Relaxed structures: InGaAl4N6

One point defect at a time was put into InGaAl4N6: N vacancy (site 2 of 6); N vacancy (site 6 of 6). The perfect cell has 36 atoms. Its lattice was held, and the atoms relaxed.

A neutral N vacancy (site 2 of 6) in InGaAl4N6 (P3m1), 36-atom cell, spin-polarized, relaxed in PBE (VASP):
{"group": "P31m", "cell": {"a": 5.558, "c": 15.697}, "sites": [["Al", "1a", 0, 0, 0.9966], ["Al", "2b", "1/3", "2/3", 0.9923], ["Al", "3c", 0, 0.6508, 0.1532], ["Al", "3c", 0, 0.6665, 0.5118], ["Al", "3c", 0, 0.6683, 0.8361], ["Ga", "1a", 0, 0, 0.674], ["Ga", "2b", "1/3", "2/3", 0.6746], ["In", "1a", 0, 0, 0.3347], ["In", "2b", "1/3", "2/3", 0.3342], ["N", "1a", 0, 0, 0.4774], ["N", "1a", 0, 0, 0.8013], ["N", "2b", "1/3", "2/3", 0.1132], ["N", "2b", "1/3", "2/3", 0.4771], ["N", "2b", "1/3", "2/3", 0.8024], ["N", "3c", 0, 0.6662, 0.6342], ["N", "3c", 0, 0.6683, 0.9586], ["N", "3c", 0, 0.6685, 0.2699]]}

A neutral N vacancy (site 6 of 6) in InGaAl4N6 (P3m1), 36-atom cell, spin-polarized, relaxed in PBE (VASP):
{"group": "P31m", "cell": {"a": 5.558, "c": 15.697}, "sites": [["Al", "1a", 0, 0, 0.9947], ["Al", "2b", "1/3", "2/3", 0.9942], ["Al", "3c", 0, 0.6549, 0.8349], ["Al", "3c", 0, 0.6665, 0.1536], ["Al", "3c", 0, 0.6699, 0.5121], ["Ga", "1a", 0, 0, 0.686], ["Ga", "2b", "1/3", "2/3", 0.6722], ["In", "1a", 0, 0, 0.3334], ["In", "2b", "1/3", "2/3", 0.335], ["N", "1a", 0, 0, 0.1151], ["N", "1a", 0, 0, 0.4751], ["N", "2b", "1/3", "2/3", 0.1145], ["N", "2b", "1/3", "2/3", 0.4776], ["N", "2b", "1/3", "2/3", 0.7989], ["N", "3c", 0, 0.6654, 0.2728], ["N", "3c", 0, 0.6687, 0.9555], ["N", "3c", 0, 0.6711, 0.6346]]}
